Relaxed structures: InNbO4

The Nb and In atoms of InNbO4 were arranged in different patterns on the sites that they share. All patterns used one cell of 24 atoms with 8 of these sites, and the atoms and the lattice relaxed.

InNbO4 (P2/c), relaxed in r2SCAN+rVV10:
{"group": "P2/c", "cell": {"a": 4.849, "b": 5.775, "c": 5.139, "beta": 91.01}, "sites": [["In", "2e", 0, 0.1822, 0.75], ["Nb", "2f", 0.5, 0.3208, 0.25], ["O", "4g", 0.2407, 0.1171, 0.0979], ["O", "4g", 0.2841, 0.3986, 0.5609]]}

InNbO4 (P21212), relaxed in HSE06:
{"group": "P2_12_12", "cell": {"a": 4.812, "b": 5.137, "c": 5.866}, "sites": [["In", "2a", 0, 0, 0.5626], ["Nb", "2b", 0, 0.5, 0.9161], ["O", "4c", 0.2107, 0.3358, 0.6593], ["O", "4c", 0.2455, 0.8153, 0.8812]]}

InNbO4 (P21212), relaxed in PBEsol:
{"group": "P2_12_12", "cell": {"a": 4.812, "b": 5.139, "c": 5.868}, "sites": [["In", "2a", 0, 0, 0.563], ["Nb", "2b", 0, 0.5, 0.918], ["O", "4c", 0.2143, 0.3347, 0.662], ["O", "4c", 0.245, 0.815, 0.8776]]}

InNbO4 (P21212), relaxed in r2SCAN+rVV10:
{"group": "P2_12_12", "cell": {"a": 4.802, "b": 5.156, "c": 5.836}, "sites": [["In", "2a", 0, 0, 0.5654], ["Nb", "2b", 0, 0.5, 0.9166], ["O", "4c", 0.2151, 0.3355, 0.6609], ["O", "4c", 0.2443, 0.8165, 0.8759]]}

InNbO4 (P-1), relaxed in HSE06:
{"group": "P-1", "cell": {"a": 7.016, "b": 7.101, "c": 7.212, "alpha": 88.85, "beta": 62.75, "gamma": 62.79}, "sites": [["In", "2i", 0.2025, 0.7848, 0.2675], ["In", "2i", 0.2976, 0.2247, 0.2084], ["Nb", "2i", 0.2214, 0.3074, 0.7573], ["Nb", "2i", 0.2848, 0.7466, 0.7077], ["O", "2i", 0.0242, 0.1336, 0.3553], ["O", "2i", 0.084, 0.612, 0.8838], ["O", "2i", 0.0911, 0.5613, 0.2577], ["O", "2i", 0.1553, 0.051, 0.7553], ["O", "2i", 0.3736, 0.735, 0.9232], ["O", "2i", 0.3799, 0.2472, 0.4562], ["O", "2i", 0.4294, 0.1345, 0.8709], ["O", "2i", 0.4575, 0.6243, 0.3828]]}

InNbO4 (P-1), relaxed in PBEsol:
{"group": "P-1", "cell": {"a": 6.989, "b": 7.088, "c": 7.258, "alpha": 89.16, "beta": 62.4, "gamma": 63.25}, "sites": [["In", "2i", 0.207, 0.7855, 0.2671], ["In", "2i", 0.2968, 0.2255, 0.2076], ["Nb", "2i", 0.2216, 0.308, 0.7583], ["Nb", "2i", 0.2845, 0.7463, 0.7081], ["O", "2i", 0.0178, 0.1368, 0.3592], ["O", "2i", 0.076, 0.6173, 0.8882], ["O", "2i", 0.0936, 0.562, 0.2551], ["O", "2i", 0.1581, 0.0522, 0.7549], ["O", "2i", 0.3711, 0.737, 0.9246], ["O", "2i", 0.3766, 0.2514, 0.4555], ["O", "2i", 0.4386, 0.1337, 0.8669], ["O", "2i", 0.4638, 0.6208, 0.3803]]}

InNbO4 (P-1), relaxed in r2SCAN:
{"group": "P-1", "cell": {"a": 7.018, "b": 7.12, "c": 7.242, "alpha": 89.05, "beta": 62.72, "gamma": 62.91}, "sites": [["In", "2i", 0.2047, 0.7856, 0.2673], ["In", "2i", 0.2975, 0.2248, 0.2077], ["Nb", "2i", 0.221, 0.307, 0.7572], ["Nb", "2i", 0.2839, 0.7458, 0.7082], ["O", "2i", 0.0222, 0.1353, 0.3576], ["O", "2i", 0.0795, 0.6145, 0.8857], ["O", "2i", 0.0933, 0.5613, 0.257], ["O", "2i", 0.1545, 0.052, 0.7557], ["O", "2i", 0.3724, 0.7362, 0.9242], ["O", "2i", 0.379, 0.2476, 0.4554], ["O", "2i", 0.4346, 0.1337, 0.8686], ["O", "2i", 0.4599, 0.6222, 0.3818]]}

InNbO4 (Cc), relaxed in HSE06:
{"group": "Cc", "cell": {"a": 9.674, "b": 10.395, "c": 7.512, "beta": 129.31}, "sites": [["In", "4a", 0.2891, 0.4965, 0.324], ["In", "4a", 0.4591, 0.2508, 0.6773], ["Nb", "4a", 0.3008, 0.0082, 0.3347], ["Nb", "4a", 0.4823, 0.2519, 0.1879], ["O", "4a", 0.0268, 0.422, 0.0963], ["O", "4a", 0.0613, 0.0946, 0.6339], ["O", "4a", 0.202, 0.3246, 0.8917], ["O", "4a", 0.2022, 0.146, 0.3828], ["O", "4a", 0.3068, 0.413, 0.5951], ["O", "4a", 0.3226, 0.0848, 0.1268], ["O", "4a", 0.4244, 0.1606, 0.9041], ["O", "4a", 0.4349, 0.3235, 0.3698]]}

InNbO4 (Cc), relaxed in PBEsol:
{"group": "Cc", "cell": {"a": 9.688, "b": 10.383, "c": 7.525, "beta": 129.55}, "sites": [["In", "4a", 0.2893, 0.25, 0.3211], ["In", "4a", 0.4608, 0.4973, 0.6756], ["Nb", "4a", 0.2693, 0.2505, 0.8112], ["Nb", "4a", 0.4519, 0.0067, 0.6699], ["O", "4a", 0.0454, 0.1756, 0.6047], ["O", "4a", 0.0467, 0.3546, 0.1142], ["O", "4a", 0.1892, 0.4053, 0.8675], ["O", "4a", 0.2229, 0.078, 0.4057], ["O", "4a", 0.3128, 0.3247, 0.6261], ["O", "4a", 0.3245, 0.1604, 0.0951], ["O", "4a", 0.4284, 0.0863, 0.8769], ["O", "4a", 0.4466, 0.4114, 0.4076]]}

InNbO4 (Cc), relaxed in r2SCAN:
{"group": "Cc", "cell": {"a": 9.704, "b": 10.414, "c": 7.532, "beta": 129.51}, "sites": [["In", "4a", 0.2901, 0.2506, 0.3219], ["In", "4a", 0.4606, 0.4969, 0.6755], ["Nb", "4a", 0.2682, 0.2516, 0.8112], ["Nb", "4a", 0.4504, 0.0077, 0.668], ["O", "4a", 0.0468, 0.1748, 0.6064], ["O", "4a", 0.0469, 0.354, 0.1147], ["O", "4a", 0.1902, 0.4058, 0.8686], ["O", "4a", 0.2227, 0.0782, 0.4045], ["O", "4a", 0.3132, 0.3244, 0.6267], ["O", "4a", 0.325, 0.1605, 0.096], ["O", "4a", 0.4287, 0.0862, 0.876], ["O", "4a", 0.4451, 0.4123, 0.4062]]}

InNbO4 (Cc), relaxed in r2SCAN+rVV10:
{"group": "Cc", "cell": {"a": 9.687, "b": 10.379, "c": 7.511, "beta": 129.65}, "sites": [["In", "4a", 0.289, 0.497, 0.3236], ["In", "4a", 0.4611, 0.2503, 0.6798], ["Nb", "4a", 0.2982, 0.0072, 0.3297], ["Nb", "4a", 0.4816, 0.2511, 0.19], ["O", "4a", 0.0272, 0.4216, 0.094], ["O", "4a", 0.0593, 0.0943, 0.6299], ["O", "4a", 0.2036, 0.1454, 0.3873], ["O", "4a", 0.2044, 0.3256, 0.8958], ["O", "4a", 0.3032, 0.4114, 0.592], ["O", "4a", 0.3203, 0.0871, 0.1217], ["O", "4a", 0.4257, 0.1604, 0.9046], ["O", "4a", 0.4385, 0.325, 0.376]]}
